Relaxed structures: HfNBr

Sheets with different numbers of (001) layers were taken from layered HfNBr, stacked as in the bulk. Each sheet stands free in vacuum, and its atoms and in-plane lattice relaxed.

A sheet of HfNBr (Pmmn), 1 layer, relaxed in PBE+D3(BJ):
6
Lattice="3.5609 0 0 0 4.1138 0 0 0 18.8813" pbc="T T F"
Br 1.78 2.057 6.491
Hf 0 2.057 8.574
N 0 0 9.13
N 1.78 2.057 9.752
Hf 1.78 0 10.307
Br 0 0 12.391

A sheet of HfNBr (Pmmn), 2 layers, relaxed in PBE+D3(BJ):
12
Lattice="3.5609 0 0 0 4.1155 0 0 0 27.519" pbc="T T F"
Br 1.78 2.058 6.493
Hf 0 2.058 8.576
N 0 0 9.128
N 1.78 2.058 9.754
Hf 1.78 0 10.306
Br 0 0 12.383
Br 1.78 2.058 15.136
Hf 0 2.058 17.213
N 0 0 17.765
N 1.78 2.058 18.391
Hf 1.78 0 18.943
Br 0 0 21.026

A sheet of HfNBr (Pmmn), 3 layers, relaxed in PBE+D3(BJ):
18
Lattice="3.5609 0 0 0 4.1161 0 0 0 36.1566" pbc="T T F"
Br 1.78 2.058 6.504
Hf 0 2.058 8.587
N 0 0 9.139
N 1.78 2.058 9.765
Hf 1.78 0 10.316
Br 0 0 12.393
Br 1.78 2.058 15.139
Hf 0 2.058 17.215
N 0 0 17.764
N 1.78 2.058 18.393
Hf 1.78 0 18.942
Br 0 0 21.018
Br 1.78 2.058 23.764
Hf 0 2.058 25.841
N 0 0 26.392
N 1.78 2.058 27.018
Hf 1.78 0 27.57
Br 0 0 29.653
